Relaxed structures: WCo3

Films of WCo3 with (0001) faces were cut to different thicknesses. Each has the bulk's composition, and bare surfaces. The in-plane lattice was held at the bulk's, and all atoms relaxed.

WCo3 (P63/mmc), spin-polarized, relaxed in PBEsol (GPAW):
{"group": "P6_3/mmc", "cell": {"a": 5.055, "c": 4.052}, "sites": [["Co", "6h", 0.1618, 0.3237, 0.75], ["W", "2c", "1/3", "2/3", 0.25]]}

The (0001) surface of WCo3 (P63/mmc), 4.0 Å film, spin-polarized, relaxed in PBEsol (GPAW):
8
Lattice="5.0547 0 0 -2.5273 4.3775 0 0 0 15.0216" pbc="T T F"
Co 0 1.462 6.512
Co -1.261 3.646 6.512
Co 1.261 3.646 6.512
W 2.527 1.459 6.631
W 0 2.918 8.39
Co 1.266 0.731 8.509
Co 3.789 0.731 8.509
Co 2.527 2.915 8.509

The (0001) surface of WCo3 (P63/mmc), 6.1 Å film, spin-polarized, relaxed in PBEsol (GPAW):
12
Lattice="5.0547 0 0 -2.5273 4.3775 0 0 0 17.0431" pbc="T T F"
Co 0 1.462 6.52
Co -1.261 3.646 6.52
Co 1.261 3.646 6.52
W 2.527 1.459 6.595
Co 1.224 0.707 8.522
Co 3.83 0.707 8.522
W 0 2.918 8.522
Co 2.527 2.964 8.522
W 2.527 1.459 10.448
Co 0 1.462 10.523
Co -1.261 3.646 10.523
Co 1.261 3.646 10.523

The (0001) surface of WCo3 (P63/mmc), 8.1 Å film, spin-polarized, relaxed in PBEsol (GPAW):
16
Lattice="5.0547 0 0 -2.5273 4.3775 0 0 0 19.0647" pbc="T T F"
Co 0 1.467 6.505
Co -1.257 3.644 6.505
Co 1.257 3.644 6.505
W 2.527 1.459 6.603
Co 1.23 0.71 8.513
Co 3.824 0.71 8.513
W 0 2.918 8.469
Co 2.527 2.957 8.513
Co 0 1.421 10.551
W 2.527 1.459 10.596
Co -1.297 3.667 10.551
Co 1.297 3.667 10.551
W 0 2.918 12.462
Co 1.271 0.734 12.559
Co 3.784 0.734 12.559
Co 2.527 2.91 12.559
